Ag2MgSiO4 (C2/m)

This crystal was built from Cu2ZnSiO4 (C2/m; itself made from CuInO2 by substitution) by replacing Zn by Mg, then replacing Cu by Ag.

How was it computed?
The geometry is from r2SCAN (our DFT code, 500 eV cutoff) under symmetry constraints. Single-point runs followed with the hybrid HSE06 (our DFT code) and RPA@r2SCAN (VASP). Values from PBEsol (our DFT code) follow a separate relaxation.

Computing times, on virtual CPUs of a shared AMD EPYC server
Method | k-points | One run
r2SCAN (our DFT code) | 9×9×5 | 53 s on 1 CPU
PBEsol (our DFT code) | 9×9×5 | 64 s on 1 CPU
TM (VASP) | 9×9×5 | not given
HSE06 (our DFT code) | 5×5×3 | 38 s on 1 CPU
RPA@r2SCAN (VASP) | n/a | not given
One run is the wall time to compute the 8-atom cell from scratch, at fixed geometry with those k-points, plus any analysis of its bands, orbitals and charges, which differs between methods. The RPA's time for a cell covers about twenty starts of its program, on the primitive cell and several k-meshes, which count as one run.

The RPA's numerical error is about 5 meV per atom in a crystal with a clear gap and 15 in one without, or at times three times that, so it doesn't resolve smaller differences.

Where are the atoms?
The crystal is monoclinic, C2/m (No. 12), with a = 12.243 Å, b = 2.868 Å, c = 5.125 Å, β = 96.1°. Its sites are O 4i (0.0792, 0, 0.159), 4i (0.4245, 0, 0.271); Si 2b (0, 1/2, 0); Ag 4i (0.2527, 0, 0.243); Mg 2c (0, 0, 1/2). Mg has 6 O at 2.02 to 2.09 Å; Si has 6 O at 1.75 to 1.87 Å.

What does the calculation predict?
Band gap (eV): r2SCAN gives 1.47, HSE06 gives 2.35, PBEsol gives 1.09
Formation energy (eV/atom): r2SCAN gives −1.885, PBEsol gives −1.770, RPA@r2SCAN gives −1.902
Volume per atom (Å³): r2SCAN gives 11.18, PBEsol gives 11.13
Mean static permittivity: r2SCAN gives 11.1, PBEsol gives 11.7
Bulk modulus (GPa): PBEsol gives 153
Harmonic-mean electron mass (m_e): r2SCAN gives 0.422, PBEsol gives 0.395
Long-wavelength refractive index: r2SCAN gives 2.33, PBEsol gives 2.49
Shear modulus (GPa): PBEsol gives 57

In r2SCAN the gap is indirect; the valence edge is mainly Ag d and O p; the conduction edge is mainly Ag s, Ag d and O s.

What is known of its stability?
At 0 K, r2SCAN finds no imaginary vibration at the zone centre.